Monoclinic Pt4Ni3PdSi8 from first principles

This crystal was modelled from PtNiSi2 (Pm; itself made from NiSi by substitution) by replacing 25% of the Ni by Pd in an ordered pattern.

How was it computed?
The geometry is from PBEsol (VASP, 450 eV cutoff) under symmetry constraints. Values from the machine-learned potential PET-OMat-S follow a separate relaxation.

Computing times, on virtual CPUs of a shared server
Method | k-points | One run
PBEsol (VASP) | 6×9×3 | 3.4 min on 4 CPUs
PET-OMat-S | n/a | 1.1 s on 1 CPU
One run is the wall time to compute the 16-atom cell from scratch, at fixed geometry with those k-points, plus any analysis of its bands, orbitals and charges, which differs between methods.

The density of states is a broadened average over interpolated bands, and can be 20% or more from the value at the Fermi level itself. The properties listed below are for a state with no moment on Ni.

Where are the atoms?
The crystal is monoclinic (Pm). Its primitive cell in POSCAR format:
Pt4Ni3PdSi8
1.0
5.3889 0 -0.0151
0 3.4798 0
-0.0332 0 11.7206
Si Pd Ni Pt
8 1 3 4
Direct
0.8319 0.5 0.3006
0.1652 0 0.2182
0.3002 0.5 0.461
0.6869 0 0.035
0.841 0.5 0.788
0.1606 0 0.7056
0.3073 0.5 0.9526
0.7016 0 0.5425
0.498 0.5 0.1551
0.0077 0 0.4085
0.0034 0 0.9001
0.9941 0.5 0.5935
0.5058 0 0.3511
0.996 0.5 0.0922
0.5023 0 0.8448
0.498 0.5 0.6512

What does the calculation predict?
Property | PBEsol | PET-OMat-S
Formation energy (eV/atom) | −0.672 | −0.574
Volume per atom (Å³) | 13.74 | 14.14
Bulk modulus (GPa) | n/a | 166
Density of states within 0.4 eV of E_F (states/eV per atom) | 0.29 | n/a

It has no band gap in PBEsol.

What is known of its stability?
At 0 K, PET-OMat-S finds no imaginary vibration in a supercell of 64 atoms. Its PBEsol energy of mixing from PtNiSi2 and PtPdSi2 in the Pm structure is −4 meV/atom.